VZrC2 (P-6m2)

This crystal was derived from VTaC2 (P3m1; itself made from TaN by substitution) by replacing Ta by Zr.

How was it computed?
We optimised the atoms and lattice with plane-wave PBEsol, keeping the symmetry. For comparison we relaxed it with the machine-learned potential PET-OMat-S.

Computing times, on virtual CPUs of a shared Intel Xeon (Granite Rapids) server
Method | k-points | One run
PBEsol | 12×12×9 | 19 s on 1 CPU
r2SCAN | 12×12×9 | 16 s on 1 CPU
PET-OMat-S | n/a | under 1 s on 1 CPU
One run is the wall time to compute the 4-atom cell from scratch, at fixed geometry with those k-points, plus any analysis of its bands, orbitals and charges, which differs between methods.

The formation energy's elemental references include diamond-cubic C. The plasma energy is the unscreened one, from the bands' slopes on the Fermi surface, which was sampled on a fine grid of its own, and not on the k-mesh. It is not the plasmon's energy, which is shifted by transitions between bands. Among metals that have been measured, Drude fits to optical data mostly come within 10% of such values for simple and noble metals. They are up to about 40% lower for transition metals and their compounds, and lower still for strongly correlated ones. The mean over directions is a root mean square, and can be far from the value in any one direction: here the values in the basal plane and along c differ by a factor of up to 1.9. The resistivity is only the part that phonons cause in a perfect, ordered crystal, by the Boltzmann equation with harmonic phonons and no thermal expansion. In tests, half of 39 compounds measured 1.2 to 2 times PBEsol's, in part from their defects. A third measured more, carbides often several times as much, and a few somewhat less. The mean over directions is the inverse of the mean conductivity, and is near a polycrystal's value.

Where are the atoms?
The crystal is hexagonal (P-6m2). Its primitive cell in POSCAR format:
VZrC2
1.0
3.6717 0 0
-1.8358 3.1798 0
0 0 4.3597
C V Zr
2 1 1
Direct
0.3333 0.6667 0.4425
0.6667 0.3333 0.9425
0.6667 0.3333 0.4425
0.3333 0.6667 0.9425

What does the calculation predict?
Formation energy (eV/atom): PBEsol gives −0.319, PET-OMat-S gives −0.337
Volume per atom (Å³): PBEsol gives 12.72, PET-OMat-S gives 13.11
Resistivity from phonons at 300 K (mean over directions), in μΩ cm: PBEsol gives 22.5
Drude plasma energy (mean over directions), in eV: PBEsol gives 3.59

It has no band gap in PBEsol, and the states at the Fermi level are mainly V d. r2SCAN in a DFT program disagrees on the resistivity from phonons at 300 K (mean over directions), giving 34.6 μΩ cm.

What is known of its stability?
At 0 K, PBEsol finds no imaginary vibration in a supercell of 108 atoms.